Y2Sc4As3Te3 (P-1)

Y2Sc4As3Te3 was modelled from Sc2AsTe (R-3m) by replacing 33.3% of the Sc by Y in an ordered pattern.

How was it computed?
Structure relaxed by r2SCAN in our DFT code. Relaxed separately: the hybrid HSE06 (our DFT code) and PBEsol (our DFT code).

Computing times, on virtual CPUs of a shared AMD EPYC server
Method | k-points | One run
r2SCAN (our DFT code) | 5×5×5 | 73 s on 2 CPUs
r2SCAN (GPAW) | 5×5×5 | not given
PBEsol (our DFT code) | 5×5×5 | 95 s on 1 CPU
rMS-RPBEl (VASP) | 5×5×5 | not given
r2SCAN+D3(BJ)-ATM+SOC (our DFT code) | 5×5×5 | 2.9 min on 6 CPUs
HSE06 (our DFT code) | 5×5×5 | 1.7 min on 8 CPUs
One run is the wall time to compute the 12-atom cell from scratch, at fixed geometry with those k-points, plus any analysis of its bands, orbitals and charges, which differs between methods.

HSE06 tends to make a metal's bands too wide and its moments too large, so a GGA is often nearer to measurement. The density of states is a broadened average over interpolated bands, and can be 20% or more from the value at the Fermi level itself.

What does the calculation predict?
Formation energy (eV/atom): r2SCAN gives −1.598, HSE06 gives −1.577, PBEsol gives −1.419
Volume per atom (Å³): r2SCAN gives 24.35, HSE06 gives 24.07, PBEsol gives 23.40
Density of states within 0.4 eV of E_F (states/eV per atom): r2SCAN gives 0.44, HSE06 gives 0.36, PBEsol gives 0.43

It has no band gap in r2SCAN, and the states at the Fermi level are mainly Sc d. It has none in HSE06 either.

What is known of its stability?
At 0 K, the machine-learned potential MACE-MPA-0 finds no imaginary vibration at the zone centre. Its r2SCAN energy of mixing from Sc2AsTe and Y2AsTe in the R-3m structure is +15 meV/atom.

Where are the atoms?
The crystal is triclinic (P-1). Its primitive cell in extended XYZ format, in Å:
12
Lattice="-6.0867 -3.5138 -0.0053 6.0894 -3.5184 0.0092 -2.0208 -1.1751 6.8221" pbc="T T T"
Y 4.038 -4.658 1.538
Y 2.062 -3.552 5.297
Sc -0.007 -4.684 1.43
Sc -4.032 -4.716 1.426
Sc -2.045 -3.49 5.396
Sc -6.07 -3.522 5.391
As -6.006 -3.516 0.008
As -0.071 -4.69 6.813
As -2.028 -3.515 0
Te -1.959 -5.749 3.424
Te 0.005 -2.346 3.413
Te -4.118 -2.457 3.397